Relaxed structures: Ge2SnTe4

Films of Ge2SnTe4 with (110) faces were cut to different thicknesses. Each has the bulk's composition, and bare surfaces. Indices refer to the conventional cell of the ordered crystal (C2/m). The in-plane lattice was held at the bulk's, and all atoms relaxed.

The (110) surface of Ge2SnTe4 (C2/m), 3.9 Å film, relaxed in r2SCAN:
7
Lattice="7.2617 0.0158 0 -3.5793 7.4294 0 0 0 15.8545" pbc="T T F"
Te 1.796 3.233 6.631
Te -1.823 6.361 6.599
Sn 0.002 1.096 7.927
Ge 0.03 4.832 7.936
Ge 3.657 4.804 7.919
Te 1.892 6.404 9.223
Te 5.511 3.276 9.255

The (110) surface of Ge2SnTe4 (C2/m), 3.9 Å film, relaxed in PBEsol:
7
Lattice="7.0623 -0.005 0 -3.5022 7.4177 0 0 0 15.8545" pbc="T T F"
Te 1.758 3.202 6.621
Te -1.765 6.387 6.611
Sn -0.001 1.093 7.927
Ge 0.015 4.799 7.93
Ge 3.544 4.798 7.924
Te 5.323 3.211 9.244
Te 1.801 6.396 9.233

The (110) surface of Ge2SnTe4 (C2/m), 7.7 Å film, relaxed in r2SCAN:
14
Lattice="7.2617 0.0158 0 -3.5793 7.4294 0 0 0 19.7277" pbc="T T F"
Te -2.078 5.696 6.313
Te 1.804 3.342 6.671
Sn 0.286 0.841 7.712
Ge -0.123 4.776 7.788
Ge 3.362 4.811 8.44
Te 1.287 6.857 8.548
Te -1.488 3.099 9.414
Te 1.495 0.188 10.314
Te 2.403 3.876 11.18
Ge 0.327 5.922 11.288
Ge 3.813 5.957 11.94
Sn -0.278 2.447 12.016
Te 1.886 7.391 13.056
Te -1.494 5.021 13.415

The (110) surface of Ge2SnTe4 (C2/m), 7.7 Å film, relaxed in PBEsol:
14
Lattice="7.0623 -0.005 0 -3.5022 7.4177 0 0 0 19.7277" pbc="T T F"
Te -2.04 5.894 6.385
Te 1.849 3.495 6.67
Sn 0.355 1.035 7.798
Ge -0.068 4.913 7.839
Ge 3.332 4.956 8.494
Te 1.311 7.004 8.713
Te 5.546 3.164 9.394
Te 1.514 0.109 10.333
Te 2.247 3.686 11.015
Ge 0.226 5.735 11.234
Sn -0.358 2.243 11.93
Ge 3.626 5.777 11.889
Te 1.709 7.195 13.058
Te -1.465 4.802 13.343

The (110) surface of Ge2SnTe4 (C2/m), 11.6 Å film, relaxed in r2SCAN:
21
Lattice="7.2617 0.0158 0 -3.5793 7.4294 0 0 0 23.601" pbc="T T F"
Te -2.179 5.988 6.248
Te 1.79 3.555 6.601
Sn 0.221 1.191 7.547
Ge -0.197 4.941 7.588
Ge 3.388 5.166 8.548
Te 1.146 6.95 8.607
Te -1.431 3.385 9.346
Te 1.181 0.052 10.054
Ge 0.271 5.853 10.978
Te 2.364 3.942 11.095
Sn 0.005 2.192 11.8
Te 4.907 0.457 12.506
Ge 3.422 5.975 12.623
Te -1.172 4.331 13.547
Te 1.441 0.998 14.255
Te 2.546 4.879 14.994
Ge 0.304 6.662 15.053
Ge 3.889 6.887 16.013
Sn -0.211 3.192 16.054
Te 5.481 0.844 17
Te -1.391 5.824 17.353

The (110) surface of Ge2SnTe4 (C2/m), 11.6 Å film, relaxed in PBEsol:
21
Lattice="7.0623 -0.005 0 -3.5022 7.4177 0 0 0 23.601" pbc="T T F"
Te -2.15 6.074 6.309
Te 1.81 3.559 6.676
Ge -0.173 4.979 7.638
Sn 0.251 1.221 7.656
Ge 3.333 5.181 8.62
Te 1.146 6.986 8.716
Te -1.436 3.403 9.384
Te 1.231 -0.001 10.127
Ge 0.197 5.751 11.017
Te 2.358 3.93 11.092
Sn -0.002 2.185 11.8
Te 4.701 0.435 12.509
Ge 3.36 6.032 12.584
Te -1.234 4.371 13.474
Te 1.433 0.967 14.217
Te 2.411 4.797 14.885
Ge 0.224 6.602 14.981
Sn -0.254 3.149 15.945
Ge 3.73 6.804 15.963
Te 5.249 0.806 16.925
Te -1.355 5.714 17.292

The (110) surface of Ge2SnTe4 (C2/m), 15.5 Å film, relaxed in r2SCAN:
28
Lattice="7.2617 0.0158 0 -3.5793 7.4294 0 0 0 27.4742" pbc="T T F"
Te -2.217 6.015 6.14
Te 1.758 3.526 6.485
Ge -0.233 4.946 7.46
Sn 0.234 1.183 7.558
Ge 3.363 5.087 8.397
Te 1.158 6.935 8.461
Te -1.421 3.399 9.238
Te 1.187 0.019 10.049
Ge 0.279 5.813 10.862
Te 2.427 4.044 11.101
Sn 0.234 2.249 11.739
Te 4.816 0.464 12.357
Ge 3.45 6.157 12.809
Te -1.19 4.517 13.276
Te 1.202 0.962 14.198
Ge 0.244 6.767 14.665
Te 2.458 5.031 15.117
Sn -0.222 3.23 15.735
Te 4.847 1.451 16.374
Ge 3.416 7.111 16.612
Te -1.175 5.46 17.425
Te 1.433 2.08 18.236
Te 2.537 5.989 19.013
Ge 3.91 0.407 19.077
Sn -0.222 4.296 19.916
Ge 0.246 0.532 20.014
Te 5.516 1.969 20.989
Te -1.35 6.893 21.334

The (110) surface of Ge2SnTe4 (C2/m), 15.5 Å film, relaxed in PBEsol:
28
Lattice="7.0623 -0.005 0 -3.5022 7.4177 0 0 0 27.4742" pbc="T T F"
Te -2.2 6.122 6.273
Te 1.801 3.544 6.638
Ge -0.198 5.002 7.56
Sn 0.292 1.231 7.718
Ge 3.303 5.164 8.583
Te 1.144 7.016 8.604
Te -1.439 3.437 9.324
Te -2.276 7.377 10.177
Ge 0.181 5.745 10.943
Te 2.375 4.011 11.14
Sn 0.117 2.233 11.781
Te 4.617 0.462 12.411
Ge 3.347 6.178 12.729
Te -1.234 4.531 13.277
Te 1.23 0.932 14.197
Ge 0.209 6.697 14.745
Te 2.442 4.996 15.063
Sn -0.121 3.23 15.693
Te 4.683 1.446 16.335
Ge 3.375 7.13 16.531
Te -1.23 5.503 17.297
Te 1.435 2.026 18.15
Ge 3.756 0.294 18.892
Te 2.412 5.86 18.87
Sn -0.296 4.232 19.756
Ge 0.194 0.461 19.915
Te 5.258 1.914 20.836
Te -1.306 6.758 21.201
